Trigonal GaIn3P2Sb2 from first principles

GaIn3P2Sb2 was modelled from GaAl3P2Sb2 (R3m; itself made from AlSb by substitution) by replacing Al by In.

The geometry is from PBE (VASP, 520 eV cutoff) under symmetry constraints. Values from the machine-learned potential SevenNet-l3i5 follow a separate relaxation.

Computing times, on virtual CPUs of a shared server
Method | k-points | One run
PBE (VASP) | 7×7×7 | 3.4 min on 2 CPUs
LAK (VASP) | 7×7×7 | 15 min on 2 CPUs
SevenNet-l3i5 | n/a | under 1 s on 1 CPU
One run is the wall time to compute the 8-atom cell from scratch, at fixed geometry with those k-points, plus any analysis of its bands, orbitals and charges, which differs between methods.

The formation energy's elemental references include orthorhombic P.

The crystal is trigonal (R3m). Its primitive cell in POSCAR format:
GaIn3P2Sb2
1.0
4.3764 0 0
-2.1882 -3.7901 0
0 2.5267 -14.4186
In P Ga Sb
3 2 1 2
Direct
0.998 0.9961 0.9941
0.7423 0.4845 0.2268
0.5014 0.0028 0.5041
0.683 0.366 0.0489
0.938 0.8761 0.8142
0.2569 0.5138 0.7707
0.4359 0.8717 0.3076
0.1946 0.3891 0.5837

Ga has 3 P at 2.60 and 1 Sb at 2.70 Å.

Method | Formation energy (eV/atom) | Volume per atom (Å³) | Bulk modulus (GPa)
PBE | −0.096 | 29.89 | n/a
SevenNet-l3i5 | −0.108 | 29.82 | 42

It has no band gap in PBE.

At 0 K, SevenNet-l3i5 finds no imaginary vibration in a supercell of 32 atoms.